Crystal record: InGa2TeSSe (Cm)

This crystal was modelled from InGa2Te2Se (Cm; itself made from GaTe by substitution) by replacing 50% of the Te by S in an ordered pattern.

VASP relaxed the cell in r2SCAN+D3(BJ), with PBE PAW potentials (S, Ga_d, Se, In_d, Te), a 450 eV cutoff, Gaussian smearing of 0.02 eV. That geometry also served for the hybrid HSE06+D3(BJ) (VASP).

Computing times, on virtual CPUs of a shared Intel Xeon server
Method | k-points | One run
r2SCAN+D3(BJ) (VASP) | 6×6×2 | not given
r2SCAN+D3(BJ) (GPAW) | 6×6×2 | 12 min on 8 CPUs
MS2 (GPAW) | 6×6×2 | 12 min on 8 CPUs
r2SCAN-L (VASP) | 6×6×2 | not given
M06-SX (VASP) | 3×3×1 | not given
HSE06+D3(BJ) (VASP) | 3×3×1 | not given
One run is the wall time to compute the 12-atom cell from scratch, at fixed geometry with those k-points, plus any analysis of its bands, orbitals and charges, which differs between methods.

Spin-orbit coupling is left out of the properties listed below, though the crystal holds Te. The formation energy's elemental references include the S8 molecule.

data_InGa2TeSSe
_symmetry_space_group_name_H-M 'Cm'
_symmetry_Int_Tables_number 8
_cell_length_a 17.162
_cell_length_b 3.904
_cell_length_c 10.322
_cell_angle_alpha 90
_cell_angle_beta 106.91
_cell_angle_gamma 90
loop_
_atom_site_label
_atom_site_fract_x
_atom_site_fract_y
_atom_site_fract_z
Ga1 0.8587 0 0.5854
Ga2 0.7487 0 0.6933
Ga3 0.5635 0 0.0819
Ga4 0.4331 0 0.9111
Se1 0.5344 0 0.3052
Se2 0.4479 0 0.6793
In1 0.1343 0 0.4178
In2 0.2611 0 0.3074
Te1 0.1576 0 0.0382
Te2 0.8381 0 0.9501
S1 0.164 0 0.6713
S2 0.8587 0 0.359

At 0 K, the machine-learned potential PET-OMat-S+D3(BJ) finds no imaginary vibration in a supercell of 24 atoms. Its r2SCAN+D3(BJ) energy of mixing from InGa2Te2Se and InGa2S2Se in the Cm structure is +10 meV/atom.

Method | Band gap (eV) | Formation energy (eV/atom) | Volume per atom (Å³) | Harmonic-mean electron mass (m_e)
r2SCAN+D3(BJ) | 1.09 | −0.572 | 27.57 | 0.262
HSE06+D3(BJ) | 1.47 | n/a | n/a | n/a

In r2SCAN+D3(BJ) the gap is indirect; the valence edge is mainly Te p and Ga p. Rev-vdW-DF2 in the program VASP disagrees on the band gap, giving 0.52 eV. LDA in the program GPAW disagrees on the band gap, giving 0.60 eV.